Crystal record: Cd3Pt4Ag (I4/mmm)

Cd3Pt4Ag was built from Mg3Pt4Zn (I4/mmm) by replacing Mg by Cd, then replacing Zn by Ag.

Method
Structure relaxed by r2SCAN in a DFT program. Relaxed separately: PBEsol and the machine-learned potential PET-OMAD-S.

Computing times, on virtual CPUs of a shared Intel Xeon server
Method | k-points | One run
r2SCAN | 9×9×9 | 2.4 min on 1 CPU
PBEsol | 9×9×9 | 1.9 min on 1 CPU
HSE12 | 7×7×7 | 69 s on 8 CPUs
PET-OMAD-S | n/a | under 1 s on 1 CPU
One run is the wall time to compute the 8-atom cell from scratch, at fixed geometry with those k-points, plus any analysis of its bands, orbitals and charges, which differs between methods.

The density of states is a broadened average over interpolated bands, and can be 20% or more from the value at the Fermi level itself.

Structure
data_Cd3Pt4Ag
_symmetry_space_group_name_H-M 'I4/mmm'
_symmetry_Int_Tables_number 139
_cell_length_a 4.147
_cell_length_b 4.147
_cell_length_c 15.602
_cell_angle_alpha 90
_cell_angle_beta 90
_cell_angle_gamma 90
loop_
_atom_site_label
_atom_site_fract_x
_atom_site_fract_y
_atom_site_fract_z
Cd1 0 0 0
Cd2 0 0 0.2505
Ag1 0 0 0.5
Pt1 0 0.5 0.1255

Properties
Formation energy (eV/atom): r2SCAN gives −0.309, PBEsol gives −0.245, PET-OMAD-S gives −0.236
Volume per atom (Å³): r2SCAN gives 16.77, PBEsol gives 16.38, PET-OMAD-S gives 16.40
Bulk modulus (GPa): PBEsol gives 175, PET-OMAD-S gives 164
Density of states at E_F (states/eV per atom): r2SCAN gives 0.29, PBEsol gives 0.30
Shear modulus (GPa): PBEsol gives 56, PET-OMAD-S gives 50
Debye temperature from elasticity (K): PBEsol gives 250, PET-OMAD-S gives 237
Highest phonon at Γ (cm⁻¹): r2SCAN gives 177, PBEsol gives 182, PET-OMAD-S gives 184

It has no band gap in r2SCAN. It has none in HSE12 either.

Stability
At 0 K, r2SCAN finds no imaginary vibration at the zone centre.